Relaxed structures: HfO2

In HfO2, every Hf atom was replaced by Ti, V or Sn. Each began in the structure of HfO2, and the atoms and the lattice relaxed within its symmetry.

VO2 (P21/c), spin-polarized, relaxed in PBE (GPAW):
{"group": "P2_1/c", "cell": {"a": 4.799, "b": 4.836, "c": 4.982, "beta": 101.51}, "sites": [["O", "4e", 0.0674, 0.1708, 0.8514], ["O", "4e", 0.4442, 0.7413, 0.9797], ["V", "4e", 0.2775, 0.0531, 0.2055]]}

VO2 (P21/c), held on the lattice of HfO2, spin-polarized, relaxed in PBE (GPAW):
{"group": "P2_1/c", "cell": {"a": 5.167, "b": 5.218, "c": 5.343, "beta": 99.73}, "sites": [["O", "4e", 0.0983, 0.1698, 0.8796], ["O", "4e", 0.449, 0.6848, 0.81], ["V", "4e", 0.2731, 0.1052, 0.1971]]}
